Relaxed structures: BaInGa2Ge

In BaInGa2Ge, every Ga atom was replaced by Al, Si or Zn. Each began in the structure of BaInGa2Ge, and the atoms and the lattice relaxed within its symmetry.

BaInGa2Ge (Imm2), relaxed in PBEsol (our DFT code):
{"group": "Imm2", "cell": {"a": 4.703, "b": 4.867, "c": 10.461}, "sites": [["Ba", "2a", 0, 0, 0.0023], ["Ga", "2a", 0, 0, 0.634], ["Ga", "2b", 0, 0.5, 0.2612], ["Ge", "2a", 0, 0, 0.3913], ["In", "2b", 0, 0.5, 0.7535]]}

BaInGa2Ge (Imm2), relaxed in AM05 (VASP):
{"group": "Imm2", "cell": {"a": 4.708, "b": 4.875, "c": 10.476}, "sites": [["Ba", "2a", 0, 0, 0.0022], ["Ga", "2a", 0, 0, 0.6341], ["Ga", "2b", 0, 0.5, 0.2612], ["Ge", "2a", 0, 0, 0.3912], ["In", "2b", 0, 0.5, 0.7536]]}

BaInGa2Ge (Imm2), relaxed in HSEsol (our DFT code):
{"group": "Imm2", "cell": {"a": 4.674, "b": 4.881, "c": 10.448}, "sites": [["Ba", "2a", 0, 0, 0.0018], ["Ga", "2a", 0, 0, 0.6335], ["Ga", "2b", 0, 0.5, 0.2617], ["Ge", "2a", 0, 0, 0.3918], ["In", "2b", 0, 0.5, 0.7535]]}

BaInGa2Ge (Imm2), relaxed in HSE06 (our DFT code):
{"group": "Imm2", "cell": {"a": 4.688, "b": 4.982, "c": 10.643}, "sites": [["Ba", "2a", 0, 0, 0.001], ["Ga", "2a", 0, 0, 0.6336], ["Ga", "2b", 0, 0.5, 0.2628], ["Ge", "2a", 0, 0, 0.3925], ["In", "2b", 0, 0.5, 0.7523]]}

BaInAl2Ge (Imm2), relaxed in PBEsol (our DFT code):
{"group": "Imm2", "cell": {"a": 4.75, "b": 4.781, "c": 10.67}, "sites": [["Al", "2a", 0, 0, 0.3693], ["Al", "2b", 0, 0.5, 0.2403], ["Ba", "2a", 0, 0, 0.9956], ["Ge", "2a", 0, 0, 0.6093], ["In", "2b", 0, 0.5, 0.7432]]}

BaInAl2Ge (Imm2), relaxed in HSEsol (our DFT code):
{"group": "Imm2", "cell": {"a": 4.747, "b": 4.772, "c": 10.654}, "sites": [["Al", "2a", 0, 0, 0.3693], ["Al", "2b", 0, 0.5, 0.2404], ["Ba", "2a", 0, 0, 0.9956], ["Ge", "2a", 0, 0, 0.6091], ["In", "2b", 0, 0.5, 0.7433]]}

BaInAl2Ge (Imm2), relaxed in HSE06 (our DFT code):
{"group": "Imm2", "cell": {"a": 4.798, "b": 4.818, "c": 10.769}, "sites": [["Al", "2a", 0, 0, 0.369], ["Al", "2b", 0, 0.5, 0.2407], ["Ba", "2a", 0, 0, 0.9956], ["Ge", "2a", 0, 0, 0.6088], ["In", "2b", 0, 0.5, 0.7436]]}

BaInSi2Ge (Imm2), unstable to distortion according to a learned potential, relaxed in PBEsol (our DFT code):
{"group": "Imm2", "cell": {"a": 4.477, "b": 4.822, "c": 10.89}, "sites": [["Ba", "2a", 0, 0, 0.0026], ["Ge", "2a", 0, 0, 0.3918], ["In", "2b", 0, 0.5, 0.7503], ["Si", "2a", 0, 0, 0.6429], ["Si", "2b", 0, 0.5, 0.2548]]}

BaInSi2Ge (Imm2), unstable to distortion according to a learned potential, relaxed in HSEsol (our DFT code):
{"group": "Imm2", "cell": {"a": 4.521, "b": 4.687, "c": 11.144}, "sites": [["Ba", "2a", 0, 0, 0.0049], ["Ge", "2a", 0, 0, 0.3851], ["In", "2b", 0, 0.5, 0.7527], ["Si", "2a", 0, 0, 0.6447], ["Si", "2b", 0, 0.5, 0.2549]]}

BaInSi2Ge (Imm2), unstable to distortion according to a learned potential, relaxed in HSE06 (our DFT code):
{"group": "Imm2", "cell": {"a": 4.56, "b": 4.732, "c": 11.331}, "sites": [["Ba", "2a", 0, 0, 0.0048], ["Ge", "2a", 0, 0, 0.3837], ["In", "2b", 0, 0.5, 0.7525], ["Si", "2a", 0, 0, 0.6462], ["Si", "2b", 0, 0.5, 0.2551]]}

BaInZn2Ge (Imm2), relaxed in PBEsol (our DFT code):
{"group": "Imm2", "cell": {"a": 4.431, "b": 4.536, "c": 11.275}, "sites": [["Ba", "2a", 0, 0, 0.0058], ["Ge", "2a", 0, 0, 0.4008], ["In", "2b", 0, 0.5, 0.7536], ["Zn", "2a", 0, 0, 0.6262], ["Zn", "2b", 0, 0.5, 0.256]]}

BaInZn2Ge (Imm2), relaxed in AM05 (VASP):
{"group": "Imm2", "cell": {"a": 4.435, "b": 4.542, "c": 11.32}, "sites": [["Ba", "2a", 0, 0, 0.0057], ["Ge", "2a", 0, 0, 0.4007], ["In", "2b", 0, 0.5, 0.7536], ["Zn", "2a", 0, 0, 0.626], ["Zn", "2b", 0, 0.5, 0.2563]]}

BaInZn2Ge (Imm2), relaxed in HSEsol (our DFT code):
{"group": "Imm2", "cell": {"a": 4.439, "b": 4.538, "c": 11.333}, "sites": [["Ba", "2a", 0, 0, 0.0064], ["Ge", "2a", 0, 0, 0.3997], ["In", "2b", 0, 0.5, 0.7543], ["Zn", "2a", 0, 0, 0.6245], ["Zn", "2b", 0, 0.5, 0.2574]]}

BaInZn2Ge (Imm2), relaxed in HSE06 (our DFT code):
{"group": "Imm2", "cell": {"a": 4.499, "b": 4.612, "c": 11.493}, "sites": [["Ba", "2a", 0, 0, 0.0068], ["Ge", "2a", 0, 0, 0.3995], ["In", "2b", 0, 0.5, 0.7545], ["Zn", "2a", 0, 0, 0.6243], ["Zn", "2b", 0, 0.5, 0.2573]]}

BaInSi2Ge (Imm2), held on the lattice of BaInGa2Ge, relaxed in r2SCAN (our DFT code):
{"group": "Imm2", "cell": {"a": 4.714, "b": 4.943, "c": 10.596}, "sites": [["Ba", "2a", 0, 0, 0.0036], ["Ge", "2a", 0, 0, 0.3844], ["In", "2b", 0, 0.5, 0.7515], ["Si", "2a", 0, 0, 0.6478], ["Si", "2b", 0, 0.5, 0.255]]}

BaInSi2Ge (Imm2), held on the lattice of BaInGa2Ge, relaxed in PBEsol (our DFT code):
{"group": "Imm2", "cell": {"a": 4.703, "b": 4.867, "c": 10.462}, "sites": [["Ba", "2a", 0, 0, 0.0039], ["Ge", "2a", 0, 0, 0.3872], ["In", "2b", 0, 0.5, 0.7525], ["Si", "2a", 0, 0, 0.6442], ["Si", "2b", 0, 0.5, 0.2544]]}

BaInSi2Ge (Imm2), held on the lattice of BaInGa2Ge, relaxed in HSEsol (our DFT code):
{"group": "Imm2", "cell": {"a": 4.664, "b": 4.89, "c": 10.453}, "sites": [["Ba", "2a", 0, 0, 0.0037], ["Ge", "2a", 0, 0, 0.3851], ["In", "2b", 0, 0.5, 0.7522], ["Si", "2a", 0, 0, 0.6469], ["Si", "2b", 0, 0.5, 0.2544]]}

BaInSi2Ge (Imm2), held on the lattice of BaInGa2Ge, relaxed in HSE06 (our DFT code):
{"group": "Imm2", "cell": {"a": 4.688, "b": 4.982, "c": 10.644}, "sites": [["Ba", "2a", 0, 0, 0.0029], ["Ge", "2a", 0, 0, 0.3855], ["In", "2b", 0, 0.5, 0.7515], ["Si", "2a", 0, 0, 0.6483], ["Si", "2b", 0, 0.5, 0.2541]]}
